Pb4Sn2Te5Se (C2/m)

Pb4Sn2Te5Se was derived from Pb2SnSe3 (C2/m; itself made from PbSe by substitution) by replacing 83.3% of the Se by Te in an ordered pattern.

Structure relaxed by HSE06 in the program VASP. Also run on that structure: OFR2 (VASP). Relaxed separately: r2SCAN (VASP) and the machine-learned potential PET-OMAD-S.

Computing times, on virtual CPUs of a shared Intel Xeon server
Method | k-points | One run
HSE06 (VASP) | 3×2×3 | 16 min on 16 CPUs
r2SCAN (VASP) | 6×4×6 | 3.9 min on 12 CPUs
OFR2 (VASP) | 6×4×6 | 4.2 min on 6 CPUs
mBJ (VASP) | 6×4×6 | 59 min on 1 CPU
HSE12 (VASP) | 3×2×3 | 7.1 min on 16 CPUs
PET-OMAD-S | n/a | under 1 s on 1 CPU
One run is the wall time to compute the 12-atom cell from scratch, at fixed geometry with those k-points, plus any analysis of its bands, orbitals and charges, which differs between methods. Semilocal runs correct the energies, forces and stresses of HSE06 (VASP) for a coarse k-mesh, and a single run's time leaves them out.

Spin-orbit coupling is left out of the properties listed below, though the crystal holds Pb and Te. OFR2 is an orbital-free form of r2SCAN, made for metals, which takes the density's Laplacian in place of the kinetic energy density. OFR2 typically makes a semiconductor's gap 1.0 eV too narrow. The HSE06 k-mesh is coarse, which can put its gap about 0.1 eV off.

Monoclinic, C2/m (No. 12), with a = 23.528 Å, b = 4.532 Å, c = 7.838 Å, β = 109.5°
Te 4i (0.1676, 0, 0.509), 4i (0.3410, 0, 0.016), 2a (0, 0, 0)
Se 2d (0, 1/2, 1/2)
Sn 4i (0.0768, 0, 0.734)
Pb 4i (0.5814, 0, 0.260), 4i (0.2465, 0, 0.240)

Sn has 2 Se at 3.09 and 4 Te at 3.18 to 3.19 Å.

Band gap (eV): HSE06 gives 0.66, r2SCAN gives 0.56, OFR2 gives 0.46
Formation energy (eV/atom): HSE06 gives −0.415, r2SCAN gives −0.443, PET-OMAD-S gives −0.365
Volume per atom (Å³): HSE06 gives 32.83, r2SCAN gives 33.12, PET-OMAD-S gives 31.76
Bulk modulus (GPa): PET-OMAD-S gives 42
Harmonic-mean hole mass (m_e): r2SCAN gives 0.11

In HSE06 the gap is nearly direct; the valence edge is mainly Te p and Sn s. PBEsol in the program VASP disagrees on the band gap, giving 0.20 eV.

At 0 K, PET-OMAD-S finds no imaginary vibration in a supercell of 24 atoms. Its HSE06 energy of mixing from Pb2SnSe3 and Pb2SnTe3 in the C2/m structure is +10 meV/atom.